Relaxed structures: MgAg3

In MgAg3, every Ag atom was replaced by Cu, Ga or Cd. Each began in the structure of MgAg3, and the atoms and the lattice relaxed within its symmetry.

MgAg3 (I4/mmm), relaxed in r2SCAN (our DFT code):
{"group": "I4/mmm", "cell": {"a": 4.129, "c": 8.185}, "sites": [["Ag", "2b", 0, 0, 0.5], ["Ag", "4d", 0, 0.5, 0.25], ["Mg", "2a", 0, 0, 0]]}

MgAg3 (I4/mmm), relaxed in SG4 (VASP):
{"group": "I4/mmm", "cell": {"a": 4.088, "c": 8.13}, "sites": [["Ag", "2b", 0, 0, 0.5], ["Ag", "4d", 0, 0.5, 0.25], ["Mg", "2a", 0, 0, 0]]}

MgAg3 (I4/mmm), relaxed in r2SCAN+D3(BJ) (our DFT code):
{"group": "I4/mmm", "cell": {"a": 4.093, "c": 8.121}, "sites": [["Ag", "2b", 0, 0, 0.5], ["Ag", "4d", 0, 0.5, 0.25], ["Mg", "2a", 0, 0, 0]]}

MgAg3 (I4/mmm), relaxed in HSE06 (our DFT code):
{"group": "I4/mmm", "cell": {"a": 4.18, "c": 8.191}, "sites": [["Ag", "2b", 0, 0, 0.5], ["Ag", "4d", 0, 0.5, 0.25], ["Mg", "2a", 0, 0, 0]]}

MgCu3 (I4/mmm), relaxed in r2SCAN (our DFT code):
{"group": "I4/mmm", "cell": {"a": 3.744, "c": 7.376}, "sites": [["Cu", "2b", 0, 0, 0.5], ["Cu", "4d", 0, 0.5, 0.25], ["Mg", "2a", 0, 0, 0]]}

MgCu3 (I4/mmm), relaxed in PBEsol (our DFT code):
{"group": "I4/mmm", "cell": {"a": 3.729, "c": 7.356}, "sites": [["Cu", "2b", 0, 0, 0.5], ["Cu", "4d", 0, 0.5, 0.25], ["Mg", "2a", 0, 0, 0]]}

MgCu3 (I4/mmm), relaxed in LDA (VASP):
{"group": "I4/mmm", "cell": {"a": 3.685, "c": 7.267}, "sites": [["Cu", "2b", 0, 0, 0.5], ["Cu", "4d", 0, 0.5, 0.25], ["Mg", "2a", 0, 0, 0]]}

MgCu3 (I4/mmm), relaxed in r2SCAN+D3(BJ) (our DFT code):
{"group": "I4/mmm", "cell": {"a": 3.708, "c": 7.314}, "sites": [["Cu", "2b", 0, 0, 0.5], ["Cu", "4d", 0, 0.5, 0.25], ["Mg", "2a", 0, 0, 0]]}

MgCu3 (I4/mmm), relaxed in HSE06 (our DFT code):
{"group": "I4/mmm", "cell": {"a": 3.829, "c": 7.378}, "sites": [["Cu", "2b", 0, 0, 0.5], ["Cu", "4d", 0, 0.5, 0.25], ["Mg", "2a", 0, 0, 0]]}

MgGa3 (I4/mmm), relaxed in r2SCAN+D3(BJ) (our DFT code):
{"group": "I4/mmm", "cell": {"a": 4.048, "c": 8.499}, "sites": [["Ga", "2b", 0, 0, 0.5], ["Ga", "4d", 0, 0.5, 0.25], ["Mg", "2a", 0, 0, 0]]}

MgCd3 (I4/mmm), relaxed in r2SCAN (our DFT code):
{"group": "I4/mmm", "cell": {"a": 4.414, "c": 8.744}, "sites": [["Cd", "2b", 0, 0, 0.5], ["Cd", "4d", 0, 0.5, 0.25], ["Mg", "2a", 0, 0, 0]]}

MgCd3 (I4/mmm), relaxed in PBEsol (our DFT code):
{"group": "I4/mmm", "cell": {"a": 4.404, "c": 8.545}, "sites": [["Cd", "2b", 0, 0, 0.5], ["Cd", "4d", 0, 0.5, 0.25], ["Mg", "2a", 0, 0, 0]]}

MgCd3 (I4/mmm), relaxed in LDA (VASP):
{"group": "I4/mmm", "cell": {"a": 4.351, "c": 8.395}, "sites": [["Cd", "2b", 0, 0, 0.5], ["Cd", "4d", 0, 0.5, 0.25], ["Mg", "2a", 0, 0, 0]]}

MgCd3 (I4/mmm), relaxed in SG4 (VASP):
{"group": "I4/mmm", "cell": {"a": 4.408, "c": 8.535}, "sites": [["Cd", "2b", 0, 0, 0.5], ["Cd", "4d", 0, 0.5, 0.25], ["Mg", "2a", 0, 0, 0]]}

MgCd3 (I4/mmm), relaxed in r2SCAN+D3(BJ) (our DFT code):
{"group": "I4/mmm", "cell": {"a": 4.383, "c": 8.616}, "sites": [["Cd", "2b", 0, 0, 0.5], ["Cd", "4d", 0, 0.5, 0.25], ["Mg", "2a", 0, 0, 0]]}

MgCd3 (I4/mmm), relaxed in HSE06 (our DFT code):
{"group": "I4/mmm", "cell": {"a": 4.446, "c": 8.84}, "sites": [["Cd", "2b", 0, 0, 0.5], ["Cd", "4d", 0, 0.5, 0.25], ["Mg", "2a", 0, 0, 0]]}

MgCd3 (I4/mmm), held on the lattice of MgAg3, relaxed in r2SCAN (our DFT code):
{"group": "I4/mmm", "cell": {"a": 4.13, "c": 8.185}, "sites": [["Cd", "2b", 0, 0, 0.5], ["Cd", "4d", 0, 0.5, 0.25], ["Mg", "2a", 0, 0, 0]]}

MgCd3 (I4/mmm), held on the lattice of MgAg3, relaxed in PBEsol (our DFT code):
{"group": "I4/mmm", "cell": {"a": 4.087, "c": 8.125}, "sites": [["Cd", "2b", 0, 0, 0.5], ["Cd", "4d", 0, 0.5, 0.25], ["Mg", "2a", 0, 0, 0]]}

MgCd3 (I4/mmm), held on the lattice of MgAg3, relaxed in LDA (VASP):
{"group": "I4/mmm", "cell": {"a": 4.03, "c": 8.035}, "sites": [["Cd", "2b", 0, 0, 0.5], ["Cd", "4d", 0, 0.5, 0.25], ["Mg", "2a", 0, 0, 0]]}

MgCd3 (I4/mmm), held on the lattice of MgAg3, relaxed in r2SCAN+D3(BJ) (our DFT code):
{"group": "I4/mmm", "cell": {"a": 4.093, "c": 8.121}, "sites": [["Cd", "2b", 0, 0, 0.5], ["Cd", "4d", 0, 0.5, 0.25], ["Mg", "2a", 0, 0, 0]]}

MgCd3 (I4/mmm), held on the lattice of MgAg3, relaxed in HSE06 (our DFT code):
{"group": "I4/mmm", "cell": {"a": 4.181, "c": 8.19}, "sites": [["Cd", "2b", 0, 0, 0.5], ["Cd", "4d", 0, 0.5, 0.25], ["Mg", "2a", 0, 0, 0]]}
